Relaxed structures: Ba2Cu4SnSb3

One point defect at a time was put into Ba2Cu4SnSb3: Cu vacancy (site 1 of 3); Sb vacancy (5-fold site). The perfect cell has 30 atoms. Its lattice was held, and the atoms relaxed.

A neutral Cu vacancy (site 1 of 3) in Ba2Cu4SnSb3 (P-4m2), 30-atom cell, relaxed in r2SCAN:
{"group": "C222", "cell": {"a": 6.574, "b": 19.721, "c": 10.884}, "sites": [["Ba", "4k", 0.25, 0.25, 0.2404], ["Ba", "8l", 0.2436, 0.0814, 0.7686], ["Cu", "2b", 0, 0.5, 0], ["Cu", "4g", 0, 0.1667, 0], ["Cu", "4g", 0, 0.3294, 0], ["Cu", "4k", 0.25, 0.25, 0.6297], ["Cu", "8l", 0.2467, 0.4161, 0.3671], ["Sb", "2d", 0, 0, 0.5], ["Sb", "4h", 0, 0.3336, 0.5], ["Sb", "4k", 0.25, 0.25, 0.8739], ["Sb", "8l", 0.2408, 0.4133, 0.122], ["Sn", "2c", 0, 0.5, 0.5], ["Sn", "4h", 0, 0.1655, 0.5]]}

A neutral Cu vacancy (site 1 of 3) in Ba2Cu4SnSb3 (P-4m2), 30-atom cell, relaxed in PBEsol:
{"group": "C222", "cell": {"a": 6.497, "b": 19.492, "c": 10.718}, "sites": [["Ba", "4k", 0.25, 0.25, 0.2405], ["Ba", "8l", 0.2452, 0.0819, 0.7671], ["Cu", "2b", 0, 0.5, 0], ["Cu", "4g", 0, 0.1671, 0], ["Cu", "4g", 0, 0.3299, 0], ["Cu", "4k", 0.25, 0.25, 0.63], ["Cu", "8l", 0.2476, 0.4164, 0.3662], ["Sb", "2d", 0, 0, 0.5], ["Sb", "4h", 0, 0.3337, 0.5], ["Sb", "4k", 0.25, 0.25, 0.8737], ["Sb", "8l", 0.2435, 0.4141, 0.1211], ["Sn", "2c", 0, 0.5, 0.5], ["Sn", "4h", 0, 0.1656, 0.5]]}

A neutral Sb vacancy (5-fold site) in Ba2Cu4SnSb3 (P-4m2), 30-atom cell, relaxed in r2SCAN:
29
Lattice="-4.6484 4.6484 0 -9.2968 -4.6484 0 0 0 10.884" pbc="T T T"
Cu -9.281 -4.496 0.009
Cu -10.581 -2.328 0.029
Cu -8.012 -2.32 0.029
Cu -9.312 -0.153 0.009
Sb -11.621 0 1.295
Sb -6.991 -0.042 1.308
Sb -2.305 0.042 1.308
Ba -4.655 -2.303 2.5
Ba -4.642 2.303 2.5
Ba -9.297 -2.324 2.791
Cu -11.621 0 3.993
Cu -6.969 0.002 3.986
Cu -2.328 -0.002 3.986
Sn -6.973 2.324 5.433
Sn -6.883 -2.324 5.462
Sb -4.648 0 5.45
Sb -9.296 0.062 5.453
Sn -2.413 2.324 5.462
Sb -4.649 4.586 5.453
Cu -9.297 -2.324 6.535
Cu -9.241 2.342 6.923
Cu -4.704 2.306 6.923
Ba -11.621 0 8.397
Ba -6.981 -0.039 8.377
Ba -2.316 0.039 8.377
Sb -9.275 2.276 9.555
Sb -4.67 2.373 9.555
Cu -4.648 0 10.871
Cu -6.973 2.324 10.883

A neutral Sb vacancy (5-fold site) in Ba2Cu4SnSb3 (P-4m2), 30-atom cell, relaxed in PBEsol (doubtful: this method may have relaxed the cell to another structure than the given one):
29
Lattice="-4.5943 4.5943 0 -9.1886 -4.5943 0 0 0 10.7183" pbc="T T T"
Cu -4.594 0 0.001
Cu -6.891 2.297 0.003
Sb -11.486 0 1.275
Sb -6.914 -0.019 1.295
Sb -2.275 0.019 1.295
Ba -4.588 -2.284 2.474
Ba -4.601 2.284 2.474
Ba -9.189 -2.297 2.649
Cu -11.486 0 3.92
Cu -6.89 0.005 3.927
Cu -2.299 -0.005 3.927
Sn -6.832 -2.292 5.362
Sb -9.186 0.047 5.362
Sb -4.594 0 5.367
Sn -6.891 2.297 5.37
Sn -2.357 2.292 5.362
Sb -4.596 4.547 5.362
Cu -9.189 -2.297 6.521
Cu -4.569 -2.277 6.843
Cu -4.62 2.277 6.843
Ba -11.486 0 8.207
Ba -6.893 -0.003 8.241
Ba -2.295 0.003 8.241
Sb -9.266 2.212 9.469
Sb -4.517 2.382 9.469
Cu -9.183 -4.137 10.713
Cu -11.003 -2.291 10.713
Cu -7.374 -2.304 10.713
Cu -9.195 -0.458 10.713
